Crystal record: PbCdSe2 (P4mm)

This crystal was derived from SnGeO2 (Cmc21; itself made from SnO by substitution) by replacing O by Se, then replacing Ge by Cd, then replacing Sn by Pb.

How was it computed?
We optimised the atoms and lattice with plane-wave rev-vdW-DF2 in VASP, keeping the symmetry.

Computing times, on virtual CPUs of a shared server
Method | k-points | One run
rev-vdW-DF2 (VASP) | 7×7×9 | 58 s on 1 CPU
r2SCAN+rVV10 (VASP) | 7×7×9 | 5.8 min on 1 CPU
One run is the wall time to compute the 4-atom cell from scratch, at fixed geometry with those k-points, plus any analysis of its bands, orbitals and charges, which differs between methods.

A machine-learned potential finds that this structure, once disturbed, distorts and gains at least 163 meV per atom. The density of states is a broadened average over interpolated bands, and can be 20% or more from the value at the Fermi level itself. The Fermi velocity is from interpolated bands, which at times puts it 10 to 20% too low.

What does the calculation predict?
Property | rev-vdW-DF2
Formation energy (eV/atom) | −0.307
Volume per atom (Å³) | 27.75
Density of states at E_F (states/eV per atom) | 0.17
Mean Fermi velocity (10⁵ m/s) | 5.4

It has no band gap in rev-vdW-DF2, and the states at the Fermi level are mainly Se p.

What is known of its stability?
At 0 K, rev-vdW-DF2 finds a vibration that is very soft or unstable.

Where are the atoms?
Tetragonal, P4mm (No. 99), with a = 5.302 Å, c = 3.949 Å
Se 2c (0, 1/2, 0.566)
Cd 1b (1/2, 1/2, 0.698)
Pb 1a (0, 0, 0.171)